Ag3Li3Ga2 (P-6m2)

Ag3Li3Ga2 was derived from Ag3Cu3Ga2 (P-6m2; itself made from Cu3Sn by substitution) by replacing Cu by Li.

How was it computed?
We optimised the atoms and lattice with plane-wave PBEsol in GPAW, keeping the symmetry. For comparison we relaxed it with the machine-learned potential MACE-MPA-0.

Computing times, on virtual CPUs of a shared server
Method | k-points | One run
PBEsol (GPAW) | 8×8×9 | 83 s on 2 CPUs
MACE-MPA-0 | n/a | under 1 s on 1 CPU
One run is the wall time to compute the 8-atom cell from scratch, at fixed geometry with those k-points, plus any analysis of its bands, orbitals and charges, which differs between methods.

The density of states is a broadened average over interpolated bands, and can be 20% or more from the value at the Fermi level itself.

Where are the atoms?
The crystal is hexagonal (P-6m2). Its primitive cell in extended XYZ format, in Å:
8
Lattice="5.6656 0 0 -2.8328 4.9065 0 0 0 4.4791" pbc="T T T"
Li 4.248 0.818 2.24
Li 2.833 3.27 2.24
Li 1.418 0.818 2.24
Ga 0 0 0
Ga 0 3.271 2.24
Ag 4.245 2.451 0
Ag 2.833 0.004 0
Ag 1.42 2.451 0

What does the calculation predict?
Formation energy (eV/atom): PBEsol gives −0.194, MACE-MPA-0 gives −0.207
Volume per atom (Å³): PBEsol gives 15.56, MACE-MPA-0 gives 16.40
Bulk modulus (GPa): MACE-MPA-0 gives 52
Density of states at E_F (states/eV per atom): PBEsol gives 0.34

It has no band gap in PBEsol.

What is known of its stability?
At 0 K, MACE-MPA-0 finds no imaginary vibration in a supercell of 64 atoms.